Relaxed structures: Mo3SnS4Se4

Biaxial strain was applied to Mo3SnS4Se4 in the (010) plane. Positive strain is tensile. Indices refer to the conventional cell of the ordered crystal (Pmm2). The atoms and the rest of the lattice relaxed, so that the only stress is the imposed one.

Mo3SnS4Se4 (Pmm2), -0.75% biaxial strain in the (010) plane, relaxed in PBE+D3(BJ) (VASP):
{"group": "Pmm2", "cell": {"a": 3.219, "b": 12.427, "c": 5.916}, "sites": [["Mo", "1a", 0, 0, 0.6527], ["Mo", "1c", 0.5, 0, 0.1691], ["Mo", "1d", 0.5, 0.5, 0.8301], ["S", "2g", 0, 0.1226, 0.331], ["S", "2g", 0, 0.3726, 0.6943], ["Se", "2h", 0.5, 0.1324, 0.8309], ["Se", "2h", 0.5, 0.3568, 0.1407], ["Sn", "1b", 0, 0.5, 0.3544]]}

Mo3SnS4Se4 (Pmm2), -1.5% biaxial strain in the (010) plane, relaxed in PBE+D3(BJ) (VASP):
{"group": "Pmm2", "cell": {"a": 3.195, "b": 12.491, "c": 5.871}, "sites": [["Mo", "1a", 0, 0, 0.6536], ["Mo", "1c", 0.5, 0, 0.1692], ["Mo", "1d", 0.5, 0.5, 0.8301], ["S", "2g", 0, 0.1225, 0.3316], ["S", "2g", 0, 0.3727, 0.6935], ["Se", "2h", 0.5, 0.1325, 0.8314], ["Se", "2h", 0.5, 0.3556, 0.1413], ["Sn", "1b", 0, 0.5, 0.3515]]}

Mo3SnS4Se4 (Pmm2), -2.25% biaxial strain in the (010) plane, relaxed in PBE+D3(BJ) (VASP):
{"group": "Pmm2", "cell": {"a": 3.171, "b": 12.574, "c": 5.826}, "sites": [["Mo", "1a", 0, 0, 0.655], ["Mo", "1c", 0.5, 0, 0.1696], ["Mo", "1d", 0.5, 0.5, 0.8312], ["S", "2g", 0, 0.1222, 0.3326], ["S", "2g", 0, 0.3735, 0.6922], ["Se", "2h", 0.5, 0.1325, 0.8323], ["Se", "2h", 0.5, 0.3536, 0.1424], ["Sn", "1b", 0, 0.5, 0.3451]]}

Mo3SnS4Se4 (Pmm2), -2.25% biaxial strain in the (010) plane, other dimensions held, relaxed in PBE+D3(BJ) (VASP):
{"group": "Pmm2", "cell": {"a": 3.171, "b": 12.369, "c": 5.826}, "sites": [["Mo", "1a", 0, 0, 0.6545], ["Mo", "1c", 0.5, 0, 0.1694], ["Mo", "1d", 0.5, 0.5, 0.8307], ["S", "2g", 0, 0.1241, 0.3325], ["S", "2g", 0, 0.3714, 0.6924], ["Se", "2h", 0.5, 0.1344, 0.8319], ["Se", "2h", 0.5, 0.3525, 0.1422], ["Sn", "1b", 0, 0.5, 0.3475]]}
